NaSbI4 (R-3m)

NaSbI4 was derived from LiSbI4 (R-3m; itself made from CdF2 by substitution) by replacing Li by Na.

How was it computed?
We optimised the atoms and lattice with plane-wave PBE in GPAW, keeping the symmetry. We then ran the hybrid HSE03 (VASP) on the result. For comparison we relaxed it with the machine-learned potential PET-MAD-S 1.6.

Computing times, on virtual CPUs of a shared server
Method | k-points | One run
PBE (GPAW) | 5×5×5 | 2.7 min on 2 CPUs
rSCAN (VASP) | 5×5×5 | not given
HSE03 (VASP) | 3×3×3 | not given
PET-MAD-S 1.6 | n/a | under 1 s on 1 CPU
One run is the wall time to compute the 6-atom cell from scratch, at fixed geometry with those k-points, plus any analysis of its bands, orbitals and charges, which differs between methods.

A machine-learned potential finds that this structure, once disturbed, distorts and gains at least 180 meV per atom. The HSE03 k-mesh misses a band edge, which was reached by a step of 0.26 eV along the PBE bands. Spin-orbit coupling is left out of the properties listed below, though the crystal holds I. The formation energy's elemental references include the I2 molecule.

Where are the atoms?
The crystal is trigonal (R-3m). Its primitive cell in extended XYZ format, in Å:
6
Lattice="-5.6744 0 0 2.8372 -4.9142 0 2.8372 1.6381 8.7056" pbc="T T T"
Na 0 0 0
Sb 2.837 -1.638 4.353
I -2.837 -1.638 1.29
I 0 0 3.699
I 0 -3.276 5.006
I 2.837 -1.638 7.415

What does the calculation predict?
Method | Band gap (eV) | Formation energy (eV/atom) | Volume per atom (Å³) | Highest TO phonon at Γ (cm⁻¹)
PBE | 1.09 | −0.605 | 40.46 | 105
HSE03 | 1.44 | n/a | n/a | n/a
PET-MAD-S 1.6 | n/a | −0.697 | 39.69 | 123

In PBE the gap is nearly direct; the valence edge is mainly I p; the conduction edge is mainly Sb p and I p.

What is known of its stability?
At 0 K, PBE finds it unstable, with imaginary vibration at the zone centre (down to 84i cm⁻¹).